Relaxed structures: WIr

In WIr, a fraction x of the Ir atoms was replaced by Ru. Every composition used one cell of 8 atoms with 4 of these sites, and the atoms and the lattice relaxed.

W4RuIr3 (Fmm2), relaxed in PBEsol (VASP):
{"group": "Fmm2", "cell": {"a": 5.532, "b": 8.891, "c": 9.566}, "sites": [["Ir", "4a", 0, 0, 0.9631], ["Ir", "8c", 0, 0.2499, 0.2861], ["Ru", "4a", 0, 0, 0.4668], ["W", "8b", 0.25, 0.25, 0.0371], ["W", "8d", 0.2496, 0, 0.7118]]}

W2RuIr (C2/m), relaxed in PBEsol (VASP):
{"group": "C2/m", "cell": {"a": 8.874, "b": 5.55, "c": 6.506, "beta": 132.95}, "sites": [["Ir", "4i", 0.0369, 0.5, 0.3231], ["Ru", "4i", 0.0325, 0, 0.3147], ["W", "8j", 0.2139, 0.2498, 0.1772]]}

W4Ru3Ir (Fmm2), relaxed in PBEsol (VASP):
{"group": "Fmm2", "cell": {"a": 5.575, "b": 8.836, "c": 9.491}, "sites": [["Ir", "4a", 0, 0, 0.5363], ["Ru", "4a", 0, 0, 0.0314], ["Ru", "8c", 0, 0.25, 0.2169], ["W", "8b", 0.25, 0.25, 0.4648], ["W", "8d", 0.2495, 0, 0.2844]]}

WRu (Pmma), relaxed in r2SCAN (VASP):
{"group": "Pmma", "cell": {"a": 4.409, "b": 2.83, "c": 4.738}, "sites": [["Ru", "2f", 0.25, 0.5, 0.6878], ["W", "2e", 0.25, 0, 0.188]]}
